Relaxed structures: Ta4GaB

Films of Ta4GaB were cut with (110) or (101) faces. Each has the bulk's composition, and bare surfaces. The in-plane lattice was held at the bulk's, and all atoms relaxed.

The (110) surface of Ta4GaB (P4/mcc), 8.5 Å film, relaxed in r2SCAN:
24
Lattice="4.9927 0 0 0 8.5374 0 0 0 21.1135" pbc="T T F"
Ta 0 0.718 6.715
Ta 2.496 7.819 6.715
Ta 2.496 1.817 7.773
Ta 0 6.72 7.773
Ga 1.248 4.269 8.136
Ga 3.745 4.269 8.136
B 1.248 0 8.617
B 3.745 0 8.617
Ta 0 1.984 9.21
Ta 2.496 6.553 9.21
Ta 2.496 0.745 10.539
Ta 0 7.792 10.539
Ta 2.496 3.523 10.575
Ta 0 5.014 10.575
Ta 0 2.284 11.903
Ta 2.496 6.253 11.903
B 1.248 4.269 12.497
B 3.745 4.269 12.497
Ga 1.248 0 12.977
Ga 3.745 0 12.977
Ta 2.496 2.452 13.34
Ta 0 6.086 13.34
Ta 0 3.551 14.399
Ta 2.496 4.987 14.399

The (110) surface of Ta4GaB (P4/mcc), 8.5 Å film, relaxed in PBEsol:
24
Lattice="4.9781 0 0 0 8.4839 0 0 0 21.1135" pbc="T T F"
Ta 0 0.719 6.749
Ta 2.489 7.765 6.749
Ta 2.489 1.806 7.802
Ta 0 6.677 7.802
Ga 1.245 4.242 8.119
Ga 3.734 4.242 8.119
B 1.245 0 8.639
B 3.734 0 8.639
Ta 0 1.971 9.224
Ta 2.489 6.513 9.224
Ta 2.489 0.74 10.553
Ta 2.489 3.502 10.561
Ta 0 4.982 10.561
Ta 0 7.743 10.553
Ta 0 2.271 11.89
Ta 2.489 6.213 11.89
B 1.245 4.242 12.474
B 3.734 4.242 12.474
Ga 1.245 0 12.995
Ga 3.734 0 12.995
Ta 2.489 2.436 13.312
Ta 0 6.048 13.312
Ta 0 3.523 14.364
Ta 2.489 4.961 14.364

The (101) surface of Ta4GaB (P4/mcc), 9.6 Å film, relaxed in r2SCAN:
30
Lattice="6.0368 0 0 0 7.8339 0 0 0 21.5068" pbc="T T F"
Ga 6.013 5.367 6.612
Ta 4.917 2.746 6.711
Ta 2.128 7.047 6.783
B 3.026 1.352 7.188
Ta 2.188 3.715 7.289
Ta 4.92 7.827 7.348
Ta 1.02 1.393 8.396
Ta 3.868 5.5 8.535
B 3.019 0.074 8.763
Ga 0.017 3.925 8.815
Ta 3.918 2.232 9.161
Ta 1.149 6.339 9.231
Ta 4.921 7.612 10.316
Ta 2.179 3.917 10.48
Ga 0.062 2.243 10.753
B 3.038 6.16 10.753
Ta 2.179 0.569 11.027
Ta 4.921 4.708 11.191
Ta 3.918 2.254 12.345
Ta 1.149 5.981 12.276
Ga 0.017 0.561 12.691
B 3.019 4.413 12.744
Ta 3.868 6.82 12.971
Ta 1.02 3.094 13.111
Ta 2.188 0.771 14.218
Ta 4.92 4.493 14.159
B 3.026 3.134 14.319
Ta 2.128 5.273 14.724
Ta 4.917 1.741 14.796
Ga 6.013 6.953 14.895

The (101) surface of Ta4GaB (P4/mcc), 9.6 Å film, relaxed in PBEsol:
30
Lattice="5.999 0 0 0 7.7955 0 0 0 21.5068" pbc="T T F"
Ga 5.966 5.336 6.617
Ta 4.903 2.718 6.731
Ta 2.118 7.01 6.8
B 3.007 1.344 7.205
Ta 2.18 3.699 7.301
Ta 4.892 7.791 7.359
Ta 1.011 1.394 8.406
Ta 3.838 5.481 8.551
B 2.998 0.077 8.769
Ga 0.015 3.915 8.825
Ta 3.891 2.225 9.17
Ta 1.14 6.313 9.242
Ta 4.888 7.575 10.313
Ta 2.167 3.899 10.482
Ga 0.062 2.232 10.753
B 3.017 6.13 10.753
Ta 2.167 0.565 11.025
Ta 4.888 4.685 11.194
Ta 3.891 2.239 12.337
Ta 1.14 5.947 12.264
Ga 0.015 0.549 12.682
B 2.998 4.387 12.737
Ta 3.838 6.779 12.956
Ta 1.011 3.07 13.101
Ta 4.892 4.468 14.148
Ta 2.18 0.765 14.206
B 3.007 3.12 14.302
Ta 2.118 5.25 14.707
Ta 4.903 1.746 14.776
Ga 5.966 6.924 14.89
